Relaxed structures: CaSi

The outermost plane of Ca on both faces of a (001) film of CaSi was replaced by Sc, Sr or Ba. The film has 10 atoms in its cell. They relaxed, at the in-plane lattice that an earlier step gave it.

A (001) film of CaSi, about 10 Å thick, relaxed in PBEsol (Quantum ESPRESSO):
10
Lattice="5.7762 0.0012 0 -1.7326 4.1236 0 0 0 20.7314" pbc="T T F"
Ca 1.329 0.558 6.28
Si 4.306 1.809 6.422
Ca 2.661 3.544 8.346
Si -0.239 2.325 8.372
Ca 1.376 0.578 10.366
Si 4.284 1.8 10.366
Si -0.239 2.325 12.359
Ca 2.661 3.544 12.386
Si 4.306 1.809 14.309
Ca 1.329 0.558 14.452

A (001) film of CaSi, about 10 Å thick, with Sc for the outermost Ca, relaxed in PBEsol (Quantum ESPRESSO):
10
Lattice="5.7762 0.0012 0 -1.7326 4.1236 0 0 0 21.1717" pbc="T T F"
Si 4.432 1.862 6.616
Sc 1.099 0.462 6.848
Si -0.158 2.36 8.622
Ca 2.655 3.541 8.557
Ca 1.391 0.585 10.586
Si 4.327 1.818 10.586
Si -0.158 2.36 12.549
Ca 2.655 3.541 12.615
Sc 1.099 0.462 14.324
Si 4.432 1.862 14.556

A (001) film of CaSi, about 10 Å thick, with Sc for the outermost Ca, relaxed in PBE (SIESTA):
10
Lattice="5.7762 0.0012 0 -1.7326 4.1236 0 0 0 21.1717" pbc="T T F"
Si 4.419 1.857 6.542
Sc 1.127 0.474 6.793
Ca 2.651 3.539 8.526
Si -0.163 2.357 8.585
Ca 1.391 0.584 10.586
Si 4.315 1.813 10.586
Si -0.163 2.357 12.586
Ca 2.651 3.539 12.646
Sc 1.127 0.474 14.379
Si 4.419 1.857 14.63

A (001) film of CaSi, about 10 Å thick, with Sr for the outermost Ca, relaxed in PBEsol (Quantum ESPRESSO):
10
Lattice="5.7762 0.0012 0 -1.7326 4.1236 0 0 0 21.1717" pbc="T T F"
Sr 1.354 0.569 6.311
Si 4.28 1.798 6.678
Si -0.233 2.328 8.597
Ca 2.659 3.543 8.594
Ca 1.375 0.578 10.586
Si 4.28 1.798 10.586
Si -0.233 2.328 12.575
Ca 2.659 3.543 12.578
Si 4.28 1.798 14.493
Sr 1.354 0.569 14.861

A (001) film of CaSi, about 10 Å thick, with Ba for the outermost Ca, relaxed in PBEsol (Quantum ESPRESSO):
10
Lattice="5.7762 0.0012 0 -1.7326 4.1236 0 0 0 21.1717" pbc="T T F"
Ba 1.346 0.566 6.107
Si 4.236 1.78 6.756
Si -0.204 2.34 8.598
Ca 2.66 3.543 8.628
Ca 1.394 0.586 10.586
Si 4.304 1.808 10.586
Ca 2.66 3.543 12.543
Si -0.204 2.34 12.573
Si 4.236 1.78 14.415
Ba 1.346 0.566 15.065
